Computed properties of WMoAs2I2 (Pm)

The starting structure is that of WTe2 (Pmn2_1), with half of the W replaced by Mo and Te replaced by equal parts of As and I in one ordered arrangement.

Method
The geometry is from PBE+D3(BJ) (GPAW, 500 eV cutoff) under symmetry constraints.

Computing times, on virtual CPUs of a shared server
Method | k-points | One run
PBE+D3(BJ) (GPAW) | 5×9×3 | 88 s on 8 CPUs
One run is the wall time to compute the 12-atom cell from scratch, at fixed geometry with those k-points, plus any analysis of its bands, orbitals and charges, which differs between methods.

The density of states is a broadened average over interpolated bands, and can be 20% or more from the value at the Fermi level itself. The formation energy's elemental references include the I2 molecule. The k-mesh alone can make changes of about 3% in the density of states, so its trend here is hardly resolved.

Properties
Formation energy (eV/atom): PBE+D3(BJ) gives 0.005
Volume per atom (Å³): PBE+D3(BJ) gives 22.41
Density of states within 0.4 eV of E_F (states/eV per atom): PBE+D3(BJ) gives 0.43

It has no band gap in PBE+D3(BJ), and the states at the Fermi level are mainly Mo d and W d.

Structure
The crystal is monoclinic (Pm). Its primitive cell in extended XYZ format, in Å:
12
Lattice="6.1237 0 -0.1927 0 3.4141 0 -0.4856 0 12.8786" pbc="T T T"
As 1.233 0 10.868
As 5.216 0 8.503
As 3.935 0 1.081
As 2.029 1.707 8.072
Mo 0.137 0 0.015
Mo 1.918 1.707 12.634
I 4.245 1.707 11.128
I 1.021 0 5.248
I 4.022 1.707 4.406
I 0.89 1.707 2.004
W 5.651 1.707 6.716
W 3.487 0 6.605